Trigonal CoP2O6 from first principles

CoP2O6 was built from CoAs2O6 (P-31m) by replacing As by P.

Method
Structure relaxed by r2SCAN in the program VASP. Also run on that structure: the hybrid HSE06 (VASP). Relaxed separately: PBEsol (VASP).

Computing times, on virtual CPUs of a shared Intel Xeon server
Method | k-points | One run
r2SCAN (VASP) | 6×6×6 | not given
PBEsol (VASP) | 6×6×6 | not given
LAK (VASP) | 6×6×6 | not given
B1WC (VASP) | 4×4×3 | not given
HSE06 (VASP) | 8×8×8 | not given
RPA@r2SCAN (VASP) | n/a | not given
PBEsol+DMFT (w2dynamics) | 10×10×10 | 7.5 min on 8 CPUs
One run is the wall time to compute the 9-atom cell from scratch, at fixed geometry with those k-points, plus any analysis of its bands, orbitals and charges, which differs between methods. HSE06 (VASP) takes its exact exchange from every second k-point along each axis. The RPA's time for a cell covers about twenty starts of its program, on the primitive cell and several k-meshes, which count as one run. DMFT's k-points and times are for primitive cells, which can have fewer atoms, and one run covers its bands and all the iterations of its loop.

The formation energy's elemental references include orthorhombic P. Bulk CoP2O6 was computed with parallel spins. At its relaxed geometry under PBEsol, the lower of two antiparallel starts ends about 25 meV per magnetic atom lower, so the moment, gap and stability given are not the ground state's.

Structure
The crystal is trigonal (P-31m). Its primitive cell in JSON:
{"lattice_angstrom": [[4.4804, 0.0, 0.0], [-2.2402, 3.8801, 0.0], [0.0, 0.0, 4.4572]], "species": ["O", "O", "O", "O", "O", "O", "Co", "P", "P"], "fractional": [[0.3716, 0.0, 0.2899], [0.6284, 0.0, 0.7101], [0.0, 0.3716, 0.2899], [0.0, 0.6284, 0.7101], [0.6284, 0.6284, 0.2899], [0.3716, 0.3716, 0.7101], [0.0, 0.0, 0.0], [0.3333, 0.6667, 0.5], [0.6667, 0.3333, 0.5]]}

Properties
Property | r2SCAN | HSE06 | PBEsol
Band gap (eV) | 1.62 | 4.84 | 0.14
Formation energy (eV/atom) | −1.977 | n/a | −1.810
Spin moment per atom (μB) | 0.33 | 0.33 | 0.33
Volume per atom (Å³) | 8.61 | n/a | 8.57
Bulk modulus (GPa) | 207 | n/a | 203

In r2SCAN the valence edge is mainly Co d; the conduction edge is mainly Co d. Dynamical mean-field theory (PBEsol+DMFT in w2dynamics; U = 8.1 eV and J = 0.88 eV on Co d; a static U of 8 eV on O p and 2 eV on P p) describes the paramagnet at 600 K. Such results depend on U and J, and a gap is typically 0.6 eV off. The paramagnet is an insulator, whose states are 77% Co d just below the gap and 95% just above. It has a gap of about 5.0 eV and unscreened d moments of up to 2.9 μB.

Stability
At 0 K, the machine-learned potential SevenNet-l3i5 finds no imaginary vibration in a supercell of 72 atoms. The RPA's numerical error is about 5 meV per atom in a crystal with a clear gap and 15 in one without (40 in a magnetic metal), or at times three times that, so it doesn't resolve smaller differences. Its formation energies count from magnetic elements whose own energies can be 0.1 to 0.2 eV per atom off. In RPA@r2SCAN (VASP), at the r2SCAN geometry, this crystal's formation energy from the elements is −1.938 eV/atom.